Relaxed structures: YZnAl

Biaxial strain was applied to YZnAl in the (0001) plane. Positive strain is tensile. The atoms and the rest of the lattice relaxed, so that the only stress is the imposed one.

YZnAl (P63/mmc), unstable to distortion according to a learned potential, relaxed in r2SCAN (VASP):
{"group": "P6_3/mmc", "cell": {"a": 4.426, "c": 7.313}, "sites": [["Al", "2d", "1/3", "2/3", 0.75], ["Y", "2a", 0, 0, 0], ["Zn", "2c", "1/3", "2/3", 0.25]]}

YZnAl (P63/mmc), unstable to distortion according to a learned potential, relaxed in PBEsol (Quantum ESPRESSO):
{"group": "P6_3/mmc", "cell": {"a": 4.411, "c": 7.12}, "sites": [["Al", "2d", "1/3", "2/3", 0.75], ["Y", "2a", 0, 0, 0], ["Zn", "2c", "1/3", "2/3", 0.25]]}

YZnAl (P63/mmc), unstable to distortion according to a learned potential, relaxed in SG4 (VASP):
{"group": "P6_3/mmc", "cell": {"a": 4.425, "c": 7.118}, "sites": [["Al", "2d", "1/3", "2/3", 0.75], ["Y", "2a", 0, 0, 0], ["Zn", "2c", "1/3", "2/3", 0.25]]}

YZnAl (P63/mmc), -1.2% biaxial strain in the (0001) plane, relaxed in r2SCAN (VASP):
{"group": "P6_3/mmc", "cell": {"a": 4.373, "c": 7.398}, "sites": [["Al", "2d", "1/3", "2/3", 0.75], ["Y", "2a", 0, 0, 0], ["Zn", "2c", "1/3", "2/3", 0.25]]}

YZnAl (P63/mmc), -1.2% biaxial strain in the (0001) plane, relaxed in PBEsol (Quantum ESPRESSO):
{"group": "P6_3/mmc", "cell": {"a": 4.358, "c": 7.216}, "sites": [["Al", "2d", "1/3", "2/3", 0.75], ["Y", "2a", 0, 0, 0], ["Zn", "2c", "1/3", "2/3", 0.25]]}

YZnAl (P63/mmc), -1.2% biaxial strain in the (0001) plane, relaxed in SG4 (VASP):
{"group": "P6_3/mmc", "cell": {"a": 4.371, "c": 7.215}, "sites": [["Al", "2d", "1/3", "2/3", 0.75], ["Y", "2a", 0, 0, 0], ["Zn", "2c", "1/3", "2/3", 0.25]]}

YZnAl (P63/mmc), -2.4% biaxial strain in the (0001) plane, relaxed in r2SCAN (VASP):
{"group": "P6_3/mmc", "cell": {"a": 4.319, "c": 7.493}, "sites": [["Al", "2d", "1/3", "2/3", 0.75], ["Y", "2a", 0, 0, 0], ["Zn", "2c", "1/3", "2/3", 0.25]]}

YZnAl (P63/mmc), -2.4% biaxial strain in the (0001) plane, relaxed in PBEsol (Quantum ESPRESSO):
{"group": "P6_3/mmc", "cell": {"a": 4.305, "c": 7.308}, "sites": [["Al", "2d", "1/3", "2/3", 0.75], ["Y", "2a", 0, 0, 0], ["Zn", "2c", "1/3", "2/3", 0.25]]}

YZnAl (P63/mmc), -2.4% biaxial strain in the (0001) plane, relaxed in SG4 (VASP):
{"group": "P6_3/mmc", "cell": {"a": 4.318, "c": 7.305}, "sites": [["Al", "2d", "1/3", "2/3", 0.75], ["Y", "2a", 0, 0, 0], ["Zn", "2c", "1/3", "2/3", 0.25]]}

YZnAl (P63/mmc), -3.6% biaxial strain in the (0001) plane, relaxed in r2SCAN (VASP):
{"group": "P6_3/mmc", "cell": {"a": 4.266, "c": 7.597}, "sites": [["Al", "2d", "1/3", "2/3", 0.75], ["Y", "2a", 0, 0, 0], ["Zn", "2c", "1/3", "2/3", 0.25]]}

YZnAl (P63/mmc), -3.6% biaxial strain in the (0001) plane, relaxed in PBEsol (Quantum ESPRESSO):
{"group": "P6_3/mmc", "cell": {"a": 4.252, "c": 7.404}, "sites": [["Al", "2d", "1/3", "2/3", 0.75], ["Y", "2a", 0, 0, 0], ["Zn", "2c", "1/3", "2/3", 0.25]]}

YZnAl (P63/mmc), -3.6% biaxial strain in the (0001) plane, relaxed in SG4 (VASP):
{"group": "P6_3/mmc", "cell": {"a": 4.265, "c": 7.398}, "sites": [["Al", "2d", "1/3", "2/3", 0.75], ["Y", "2a", 0, 0, 0], ["Zn", "2c", "1/3", "2/3", 0.25]]}

YZnAl (P63/mmc), -3.6% biaxial strain in the (0001) plane, other dimensions held, relaxed in r2SCAN (VASP):
{"group": "P6_3/mmc", "cell": {"a": 4.266, "c": 7.313}, "sites": [["Al", "2d", "1/3", "2/3", 0.75], ["Y", "2a", 0, 0, 0], ["Zn", "2c", "1/3", "2/3", 0.25]]}

YZnAl (P63/mmc), -3.6% biaxial strain in the (0001) plane, other dimensions held, relaxed in PBEsol (Quantum ESPRESSO):
{"group": "P6_3/mmc", "cell": {"a": 4.252, "c": 7.12}, "sites": [["Al", "2d", "1/3", "2/3", 0.75], ["Y", "2a", 0, 0, 0], ["Zn", "2c", "1/3", "2/3", 0.25]]}

YZnAl (P63/mmc), -3.6% biaxial strain in the (0001) plane, other dimensions held, relaxed in SG4 (VASP):
{"group": "P6_3/mmc", "cell": {"a": 4.265, "c": 7.118}, "sites": [["Al", "2d", "1/3", "2/3", 0.75], ["Y", "2a", 0, 0, 0], ["Zn", "2c", "1/3", "2/3", 0.25]]}
